Tetragonal Cs2AgPbBrCl5 from first principles

This crystal was modelled from Cs2AgPbCl6 (I4/m) by replacing 16.7% of the Cl by Br in an ordered pattern.

We optimised the atoms and lattice with plane-wave PBEsol, keeping the symmetry. For comparison we relaxed it with the hybrid HSE06 and the machine-learned potential SevenNet-0.

Computing times, on virtual CPUs of a shared AMD EPYC server
Method | k-points | One run
PBEsol | 6×6×6 | 77 s on 1 CPU
r2SCAN | 6×6×6 | 65 s on 1 CPU
HSE06 | 6×6×6 | 84 s on 8 CPUs
SevenNet-0 | n/a | under 1 s on 1 CPU
One run is the wall time to compute the 10-atom cell from scratch, at fixed geometry with those k-points, plus any analysis of its bands, orbitals and charges, which differs between methods.

The relaxed crystal lies within 0.1 Å of the higher symmetry I4mm. In a test of crystals so near a higher symmetry, about one in twenty had stopped over 1 meV per atom short of its minimum. The formation energy's elemental references include the Br2 molecule. HSE06 tends to make a metal's bands too wide and its moments too large, so a GGA is often nearer to measurement. The density of states is a broadened average over interpolated bands, and can be 20% or more from the value at the Fermi level itself.

Formation energy (eV/atom): PBEsol gives −1.347, HSE06 gives −1.360, SevenNet-0 gives −1.367
Volume per atom (Å³): PBEsol gives 30.53, HSE06 gives 32.15, SevenNet-0 gives 33.53
Bulk modulus (GPa): PBEsol gives 31
Density of states within 0.4 eV of E_F (states/eV per atom): PBEsol gives 0.16, HSE06 gives 0.13
Shear modulus (GPa): PBEsol gives 11

It has no band gap in PBEsol. It has none in HSE06 either.

At 0 K, PBEsol finds no imaginary vibration at the zone centre, though SevenNet-0 finds it unstable, with imaginary vibration in a supercell of 80 atoms (down to 41i cm⁻¹).

The crystal is tetragonal (I4). Its primitive cell in JSON:
{"lattice_angstrom": [[-3.7529, 3.7529, 5.4196], [3.7529, -3.7529, 5.4196], [3.7529, 3.7529, -5.4196]], "species": ["Br", "Cl", "Cl", "Cl", "Cl", "Cl", "Ag", "Cs", "Cs", "Pb"], "fractional": [[0.2419, 0.2419, 0.0], [0.7557, 0.7557, 0.0], [0.2453, 0.2421, 0.4866], [0.7555, 0.7587, 0.5134], [0.2421, 0.7555, 0.9968], [0.7587, 0.2453, 0.0032], [0.9934, 0.9934, 0.0], [0.7517, 0.2517, 0.5], [0.2517, 0.7517, 0.5], [0.504, 0.504, 0.0]]}